Relaxed structures: CaIrNi

In CaIrNi, every Ni atom was replaced by Pd or Au. Each began in the structure of CaIrNi, and the atoms and the lattice relaxed within its symmetry.

CaIrNi (Imma), relaxed in PBEsol (VASP):
{"group": "Imma", "cell": {"a": 5.114, "b": 5.158, "c": 7.318}, "sites": [["Ca", "4e", 0, 0.25, 0.6263], ["Ir", "4a", 0, 0, 0], ["Ni", "4c", 0.25, 0.25, 0.25]]}

CaIrNi (Imma), relaxed in optPBE-vdW (VASP):
{"group": "Imma", "cell": {"a": 5.186, "b": 5.258, "c": 7.437}, "sites": [["Ca", "4e", 0, 0.25, 0.6264], ["Ir", "4a", 0, 0, 0], ["Ni", "4c", 0.25, 0.25, 0.25]]}

CaIrNi (Imma), relaxed in BLYP (Quantum ESPRESSO):
{"group": "Imma", "cell": {"a": 5.237, "b": 5.328, "c": 7.521}, "sites": [["Ca", "4e", 0, 0.25, 0.6265], ["Ir", "4a", 0, 0, 0], ["Ni", "4c", 0.25, 0.25, 0.25]]}

CaIrNi (Imma), relaxed in r2SCAN+rVV10 (our DFT code):
{"group": "Imma", "cell": {"a": 5.111, "b": 5.176, "c": 7.332}, "sites": [["Ca", "4e", 0, 0.25, 0.6262], ["Ir", "4a", 0, 0, 0], ["Ni", "4c", 0.25, 0.25, 0.25]]}

CaIrNi (Imma), relaxed in HSE06 (our DFT code):
{"group": "Imma", "cell": {"a": 5.106, "b": 5.183, "c": 7.446}, "sites": [["Ca", "4e", 0, 0.25, 0.1221], ["Ir", "4d", 0.25, 0.25, 0.75], ["Ni", "4b", 0, 0, 0.5]]}

CaIrNi (Imma), relaxed in HISS (our DFT code):
{"group": "Imma", "cell": {"a": 5.037, "b": 5.186, "c": 7.51}, "sites": [["Ca", "4e", 0, 0.25, 0.1208], ["Ir", "4d", 0.25, 0.25, 0.75], ["Ni", "4b", 0, 0, 0.5]]}

CaIrPd (Imma), relaxed in PBEsol (VASP):
{"group": "Imma", "cell": {"a": 5.14, "b": 5.375, "c": 7.75}, "sites": [["Ca", "4e", 0, 0.25, 0.3794], ["Ir", "4d", 0.25, 0.25, 0.75], ["Pd", "4a", 0, 0, 0]]}

CaIrPd (Imma), relaxed in BLYP (Quantum ESPRESSO):
{"group": "Imma", "cell": {"a": 5.251, "b": 5.552, "c": 8.032}, "sites": [["Ca", "4e", 0, 0.25, 0.3813], ["Ir", "4d", 0.25, 0.25, 0.75], ["Pd", "4a", 0, 0, 0]]}

CaIrPd (Imma), relaxed in r2SCAN+rVV10 (our DFT code):
{"group": "Imma", "cell": {"a": 5.124, "b": 5.395, "c": 7.807}, "sites": [["Ca", "4e", 0, 0.25, 0.3799], ["Ir", "4d", 0.25, 0.25, 0.75], ["Pd", "4a", 0, 0, 0]]}

CaIrPd (Imma), relaxed in HSE06 (our DFT code):
{"group": "Imma", "cell": {"a": 5.077, "b": 5.465, "c": 7.9}, "sites": [["Ca", "4e", 0, 0.25, 0.3812], ["Ir", "4d", 0.25, 0.25, 0.75], ["Pd", "4a", 0, 0, 0]]}

CaIrPd (Imma), relaxed in HISS (our DFT code):
{"group": "Imma", "cell": {"a": 5.001, "b": 5.493, "c": 7.987}, "sites": [["Ca", "4e", 0, 0.25, 0.3826], ["Ir", "4d", 0.25, 0.25, 0.75], ["Pd", "4a", 0, 0, 0]]}

CaIrAu (Imma), relaxed in PBEsol (VASP):
{"group": "Imma", "cell": {"a": 5.3, "b": 5.541, "c": 7.708}, "sites": [["Au", "4a", 0, 0, 0], ["Ca", "4e", 0, 0.25, 0.3833], ["Ir", "4d", 0.25, 0.25, 0.75]]}

CaIrAu (Imma), relaxed in optPBE-vdW (VASP):
{"group": "Imma", "cell": {"a": 5.39, "b": 5.676, "c": 7.803}, "sites": [["Au", "4b", 0, 0, 0.5], ["Ca", "4e", 0, 0.25, 0.1151], ["Ir", "4d", 0.25, 0.25, 0.75]]}

CaIrAu (Imma), relaxed in BLYP (Quantum ESPRESSO):
{"group": "Imma", "cell": {"a": 5.444, "b": 5.839, "c": 7.844}, "sites": [["Au", "4b", 0, 0, 0.5], ["Ca", "4e", 0, 0.25, 0.1111], ["Ir", "4d", 0.25, 0.25, 0.75]]}

CaIrAu (Imma), relaxed in r2SCAN+rVV10 (our DFT code):
{"group": "Imma", "cell": {"a": 5.301, "b": 5.569, "c": 7.722}, "sites": [["Au", "4a", 0, 0, 0], ["Ca", "4e", 0, 0.25, 0.3838], ["Ir", "4d", 0.25, 0.25, 0.75]]}

CaIrAu (Imma), relaxed in HSE06 (our DFT code):
{"group": "Imma", "cell": {"a": 5.272, "b": 5.678, "c": 7.761}, "sites": [["Au", "4a", 0, 0, 0], ["Ca", "4e", 0, 0.25, 0.3872], ["Ir", "4d", 0.25, 0.25, 0.75]]}

CaIrAu (Imma), relaxed in HISS (our DFT code):
{"group": "Imma", "cell": {"a": 5.232, "b": 5.698, "c": 7.769}, "sites": [["Au", "4a", 0, 0, 0], ["Ca", "4e", 0, 0.25, 0.3883], ["Ir", "4d", 0.25, 0.25, 0.75]]}

CaIrPd (Imma), held on the lattice of CaIrNi, relaxed in r2SCAN (VASP):
{"group": "Imma", "cell": {"a": 5.146, "b": 5.194, "c": 7.378}, "sites": [["Ca", "4e", 0, 0.25, 0.6273], ["Ir", "4a", 0, 0, 0], ["Pd", "4c", 0.25, 0.25, 0.25]]}

CaIrPd (Imma), held on the lattice of CaIrNi, relaxed in PBEsol (VASP):
{"group": "Imma", "cell": {"a": 5.114, "b": 5.158, "c": 7.318}, "sites": [["Ca", "4e", 0, 0.25, 0.6272], ["Ir", "4a", 0, 0, 0], ["Pd", "4c", 0.25, 0.25, 0.25]]}

CaIrPd (Imma), held on the lattice of CaIrNi, relaxed in BLYP (Quantum ESPRESSO):
{"group": "Imma", "cell": {"a": 5.237, "b": 5.328, "c": 7.522}, "sites": [["Ca", "4e", 0, 0.25, 0.6272], ["Ir", "4a", 0, 0, 0], ["Pd", "4c", 0.25, 0.25, 0.25]]}

CaIrPd (Imma), held on the lattice of CaIrNi, relaxed in r2SCAN+rVV10 (our DFT code):
{"group": "Imma", "cell": {"a": 5.111, "b": 5.176, "c": 7.332}, "sites": [["Ca", "4e", 0, 0.25, 0.6271], ["Ir", "4a", 0, 0, 0], ["Pd", "4c", 0.25, 0.25, 0.25]]}

CaIrPd (Imma), held on the lattice of CaIrNi, relaxed in HSE06 (our DFT code):
{"group": "Imma", "cell": {"a": 5.105, "b": 5.184, "c": 7.446}, "sites": [["Ca", "4e", 0, 0.25, 0.1223], ["Ir", "4d", 0.25, 0.25, 0.75], ["Pd", "4b", 0, 0, 0.5]]}

CaIrPd (Imma), held on the lattice of CaIrNi, relaxed in HISS (our DFT code):
{"group": "Imma", "cell": {"a": 5.037, "b": 5.186, "c": 7.511}, "sites": [["Ca", "4e", 0, 0.25, 0.1216], ["Ir", "4d", 0.25, 0.25, 0.75], ["Pd", "4b", 0, 0, 0.5]]}
